Relaxed structures: Zr2TaSe6

In Zr2TaSe6, a fraction x of the Zr atoms was replaced by Hf. Every composition used one cell of 9 atoms with 2 of these sites, and the atoms and the lattice relaxed.

Zr2TaSe6 (R-3), relaxed in rev-vdW-DF2 (VASP):
{"group": "R-3", "cell": {"a": 6.33, "c": 18.507}, "sites": [["Se", "18f", 0, 0.6762, 0.412], ["Ta", "3b", 0, 0, 0.5], ["Zr", "6c", 0, 0, 0.1667]]}

HfZrTaSe6 (R3), relaxed in rev-vdW-DF2 (VASP):
{"group": "R3", "cell": {"a": 6.314, "c": 18.522}, "sites": [["Hf", "3a", 0, 0, 0.8333], ["Se", "9b", 0.0032, 0.6763, 0.4124], ["Se", "9b", 0.0033, 0.3271, 0.5876], ["Ta", "3a", 0, 0, 0.5001], ["Zr", "3a", 0, 0, 0.1667]]}
